Relaxed structures: NbN

Biaxial strain was applied to NbN in the (001) plane. Positive strain is tensile. The atoms and the rest of the lattice relaxed, so that the only stress is the imposed one.

NbN (I41md), -2.4% biaxial strain in the (001) plane, relaxed in r2SCAN (VASP):
{"group": "I4_1md", "cell": {"a": 2.835, "c": 10.424}, "sites": [["N", "4a", 0, 0, 0.5821], ["Nb", "4a", 0, 0, 0.9996]]}

NbN (I41md), -2.4% biaxial strain in the (001) plane, relaxed in PBEsol (Quantum ESPRESSO):
{"group": "I4_1md", "cell": {"a": 2.816, "c": 10.362}, "sites": [["N", "4a", 0, 0, 0.5823], ["Nb", "4a", 0, 0, 0.9994]]}

NbN (I41md), -1.2% biaxial strain in the (001) plane, relaxed in r2SCAN (VASP):
{"group": "I4_1md", "cell": {"a": 2.87, "c": 10.364}, "sites": [["N", "4a", 0, 0, 0.5818], ["Nb", "4a", 0, 0, 0.9999]]}

NbN (I41md), -1.2% biaxial strain in the (001) plane, relaxed in PBEsol (Quantum ESPRESSO):
{"group": "I4_1md", "cell": {"a": 2.85, "c": 10.298}, "sites": [["N", "4a", 0, 0, 0.582], ["Nb", "4a", 0, 0, 0.9997]]}

NbN (I41md), +1.2% biaxial strain in the (001) plane, relaxed in r2SCAN (VASP):
{"group": "I4_1md", "cell": {"a": 2.939, "c": 10.251}, "sites": [["N", "4a", 0, 0, 0.5816], ["Nb", "4a", 0, 0, 0.0001]]}

NbN (I41md), +1.2% biaxial strain in the (001) plane, relaxed in PBEsol (Quantum ESPRESSO):
{"group": "I4_1md", "cell": {"a": 2.92, "c": 10.182}, "sites": [["N", "4a", 0, 0, 0.5817], ["Nb", "4a", 0, 0, 0.0001]]}

NbN (I41md), +2.4% biaxial strain in the (001) plane, relaxed in r2SCAN (VASP):
{"group": "I4_1md", "cell": {"a": 2.974, "c": 10.198}, "sites": [["N", "4a", 0, 0, 0.5816], ["Nb", "4a", 0, 0, 0.0001]]}

NbN (I41md), +2.4% biaxial strain in the (001) plane, relaxed in PBEsol (Quantum ESPRESSO):
{"group": "I4_1md", "cell": {"a": 2.954, "c": 10.127}, "sites": [["N", "4a", 0, 0, 0.5816], ["Nb", "4a", 0, 0, 0.0001]]}

NbN (I41md), +2.4% biaxial strain in the (001) plane, other dimensions held, relaxed in r2SCAN (VASP):
{"group": "I4_1md", "cell": {"a": 2.974, "c": 10.306}, "sites": [["N", "4a", 0, 0, 0.5816], ["Nb", "4a", 0, 0, 0.0001]]}

NbN (I41md), +2.4% biaxial strain in the (001) plane, other dimensions held, relaxed in PBEsol (Quantum ESPRESSO):
{"group": "I4_1md", "cell": {"a": 2.954, "c": 10.239}, "sites": [["N", "4a", 0, 0, 0.5816], ["Nb", "4a", 0, 0, 0.0001]]}
